Computed properties of SnPb5S2Te4 (Cm)

This crystal was built from SnGe5S2Te4 (Cm; itself made from GeTe by substitution) by replacing Ge by Pb.

Method
r2SCAN: meta-GGA DFT (our DFT code), gave the structure
HSE06: hybrid DFT (our DFT code), relaxed for itself
PBEsol: plane-wave DFT (our DFT code), relaxed for itself
HISS+SOC: hybrid DFT (our DFT code), at the r2SCAN geometry

Computing times, on virtual CPUs of a shared AMD EPYC server
Method | k-points | One run
r2SCAN (our DFT code) | 7×4×7 | 3.6 min on 2 CPUs
PBEsol (our DFT code) | 7×4×7 | 2.4 min on 2 CPUs
LAK (VASP) | 7×4×7 | not given
TASK (VASP) | 7×4×7 | not given
HISS+SOC (our DFT code) | 4×2×4 | 3.6 min on 12 CPUs
HSE06 (our DFT code) | 7×4×7 | 85 s on 16 CPUs
HSE06 (VASP) | 4×2×4 | not given
One run is the wall time to compute the 12-atom cell from scratch, at fixed geometry with those k-points, plus any analysis of its bands, orbitals and charges, which differs between methods.

The formation energy's elemental references include the S8 molecule. HISS is a doubly range-separated hybrid on PBE, with exact exchange only at middle range.

Properties
Property | r2SCAN | HSE06 | PBEsol | HISS+SOC
Band gap (eV) | 0.88 | 0.99 | 0.36 | 0.56
Formation energy (eV/atom) | −0.498 | −0.439 | −0.391 | n/a
Volume per atom (Å³) | 32.30 | 32.07 | 30.47 | n/a
Harmonic-mean hole mass (m_e) | 0.17 | 0.16 | n/a | n/a
Highest TO phonon at Γ (cm⁻¹) | 195 | n/a | 170 | n/a

In r2SCAN the valence edge is mainly Te p and Pb s. TASK in the program VASP disagrees on the band gap, giving 1.49 eV.

Stability
The polar vibrations of monochalcogenides of Ge, Sn or Pb are sensitive to the pseudopotential, the basis and, with a narrow gap or none, the k-mesh. Under one functional, two programs can differ on them by tens of cm⁻¹, and even on whether the cell is stable, so a difference between methods needn't come from the functional. At 0 K, r2SCAN finds no imaginary vibration at the zone centre, though PBEsol finds a vibration that is very soft or unstable.

Structure
The crystal is monoclinic (Cm). Its primitive cell in fractional coordinates:
a, b, c = 4.467, 9.056, 10.159 Å; α, β, γ = 104.41°, 102.7°, 90°
S 0.1679 0.5442 0.3357
S 0.5185 0.2459 0.0369
Pb 0.0066 0.0266 0.0132
Pb 0.3382 0.1565 0.6763
Pb 0.0047 0.4967 0.0095
Pb 0.3191 0.6414 0.6381
Pb 0.6667 0.8209 0.3334
Sn 0.6571 0.3486 0.3143
Te 0.8417 0.4036 0.6833
Te 0.5032 0.7423 0.0065
Te 0.842 0.9014 0.684
Te 0.1764 0.067 0.3527

Sn has 3 S at 2.67 to 2.83 Å.